Pb6SiS8 (F-43m)

Pb6SiS8 was derived from Sn6SiO8 (F-43m) by replacing Sn by Pb, then replacing O by S.

How was it computed?
HSE06: hybrid DFT (VASP), gave the structure
r2SCAN: meta-GGA DFT (VASP), relaxed for itself
MACE-MPA-0: machine-learned potential, relaxed for itself
HSE12: hybrid DFT (VASP), at the HSE06 geometry

Computing times, on virtual CPUs of a shared Intel Xeon server
Method | k-points | One run
HSE06 (VASP) | 2×2×2 | 4.9 min on 16 CPUs
r2SCAN (VASP) | 3×3×3 | 4 min on 6 CPUs
mBJ (VASP) | 3×3×3 | 6.6 min on 4 CPUs
HSE12 (VASP) | 2×2×2 | 3.8 min on 16 CPUs
MACE-MPA-0 | n/a | under 1 s on 1 CPU
One run is the wall time to compute the 15-atom cell from scratch, at fixed geometry with those k-points, plus any analysis of its bands, orbitals and charges, which differs between methods. Semilocal runs correct the energies, forces and stresses of HSE06 (VASP) for a coarse k-mesh, and a single run's time leaves them out.

A machine-learned potential finds that this structure, once disturbed, distorts and gains at least 41 meV per atom. Spin-orbit coupling is left out of the properties listed below, though the crystal holds Pb. The formation energy's elemental references include the S8 molecule. HSE12 is a refit of the screened hybrid HSE06, with more exact exchange. The HSE06 k-mesh is coarse, which can put its gap about 0.05 eV off.

What does the calculation predict?
Property | Method and value
Band gap (eV) | HSE06 gives 2.82, r2SCAN gives 2.36, HSE12 gives 3.07
Formation energy (eV/atom) | HSE06 gives −0.481, r2SCAN gives −0.563, MACE-MPA-0 gives −0.468
Volume per atom (Å³) | HSE06 gives 34.65, r2SCAN gives 34.05, MACE-MPA-0 gives 34.53
Bulk modulus (GPa) | MACE-MPA-0 gives 16
Harmonic-mean electron mass (m_e) | HSE06 gives 0.461
Harmonic-mean hole mass (m_e) | HSE06 gives 1.49, r2SCAN gives 1.14

In HSE06 the conduction edge is mainly Pb p.

What is known of its stability?
At 0 K, MACE-MPA-0 finds no imaginary vibration at the zone centre.

Where are the atoms?
Cubic, F-43m (No. 216), with a = 12.763 Å
S 16e (0.1541, 0.1541, 0.8459), 16e (0.1165, 0.1165, 0.1165)
Si 4d (1/4, 1/4, 3/4)
Pb 24f (0, 0, 0.2404)

Si has 4 S at 2.12 Å; Pb has 4 S at 2.63 to 2.99 Å.